Trigonal TaTi3V6W2 from first principles

TaTi3V6W2 was derived from Ta2V3W (R-3m) by replacing 75% of the Ta by Ti in an ordered pattern.

The geometry is from r2SCAN (500 eV cutoff) under symmetry constraints. Values from the hybrid HSE06, PBEsol and the machine-learned potential PET-OMAD-S follow a separate relaxation.

Computing times, on virtual CPUs of a shared AMD EPYC server
Method | k-points | One run
r2SCAN | 7×7×7 | 2.1 min on 1 CPU
PBEsol | 7×7×7 | 64 s on 1 CPU
r2SCAN+SOC | 7×7×7 | 3 min on 2 CPUs
HSE06 | 7×7×7 | 2.6 min on 12 CPUs
HSE12s | 7×7×7 | 94 s on 12 CPUs
PET-OMAD-S | n/a | under 1 s on 1 CPU
One run is the wall time to compute the 12-atom cell from scratch, at fixed geometry with those k-points, plus any analysis of its bands, orbitals and charges, which differs between methods.

HSE06 tends to make a metal's bands too wide and its moments too large, so a GGA is often nearer to measurement. The density of states is a broadened average over interpolated bands, and can be 20% or more from the value at the Fermi level itself.

The crystal is trigonal (R3m). Its primitive cell in extended XYZ format, in Å:
12
Lattice="-3.5739 -2.5528 -2.5357 -3.5739 -2.5528 2.5357 -3.6099 7.5726 -2.5357" pbc="T T T"
V -5.392 3.77 -1.267
V -5.368 -1.3 -1.268
V -5.392 3.77 -3.804
V -5.368 -1.3 1.268
V -3.604 5.047 -2.536
V -7.156 -2.577 0
Ti -4.485 1.241 0
Ti -8.067 3.738 -2.536
Ti -2.678 -1.288 0
Ta -6.279 1.235 -2.536
W -3.576 -2.55 -2.536
W -7.164 -0.046 0

Method | Formation energy (eV/atom) | Volume per atom (Å³) | Bulk modulus (GPa) | Density of states within 0.4 eV of E_F (states/eV per atom)
r2SCAN | −0.004 | 15.33 | n/a | 1.52
HSE06 | −0.004 | 15.13 | n/a | 1.20
PBEsol | −0.007 | 15.01 | n/a | 1.51
PET-OMAD-S | −0.013 | 15.00 | 165 | n/a

It has no band gap in r2SCAN, and the states at the Fermi level are mainly V d and Ti d. It has none in HSE06 or HSE12s either.

At 0 K, PBEsol finds no imaginary vibration at the zone centre.